Relaxed structures: WMoN2

Biaxial strain was applied to WMoN2 in the (0001) plane. Positive strain is tensile. The atoms and the rest of the lattice relaxed, so that the only stress is the imposed one.

WMoN2 (P3m1), -1% biaxial strain in the (0001) plane, relaxed in PBE (VASP):
{"group": "P3m1", "cell": {"a": 2.833, "c": 11.585}, "sites": [["Mo", "1a", 0, 0, 0.2515], ["Mo", "1a", 0, 0, 0.4977], ["N", "1b", "1/3", "2/3", 0.1289], ["N", "1b", "1/3", "2/3", 0.3719], ["N", "1c", "2/3", "1/3", 0.6307], ["N", "1c", "2/3", "1/3", 0.8686], ["W", "1a", 0, 0, 0.002], ["W", "1a", 0, 0, 0.7486]]}

WMoN2 (P3m1), -2% biaxial strain in the (0001) plane, relaxed in PBE (VASP):
{"group": "P3m1", "cell": {"a": 2.804, "c": 11.651}, "sites": [["Mo", "1a", 0, 0, 0.2515], ["Mo", "1a", 0, 0, 0.4978], ["N", "1b", "1/3", "2/3", 0.129], ["N", "1b", "1/3", "2/3", 0.3719], ["N", "1c", "2/3", "1/3", 0.6305], ["N", "1c", "2/3", "1/3", 0.8687], ["W", "1a", 0, 0, 0.0019], ["W", "1a", 0, 0, 0.7487]]}

WMoN2 (P3m1), -3% biaxial strain in the (0001) plane, other dimensions held, relaxed in PBE (VASP):
{"group": "P3m1", "cell": {"a": 2.775, "c": 11.521}, "sites": [["Mo", "1a", 0, 0, 0.2515], ["Mo", "1a", 0, 0, 0.4981], ["N", "1b", "1/3", "2/3", 0.1291], ["N", "1b", "1/3", "2/3", 0.372], ["N", "1c", "2/3", "1/3", 0.6296], ["N", "1c", "2/3", "1/3", 0.8694], ["W", "1a", 0, 0, 0.0017], ["W", "1a", 0, 0, 0.7486]]}
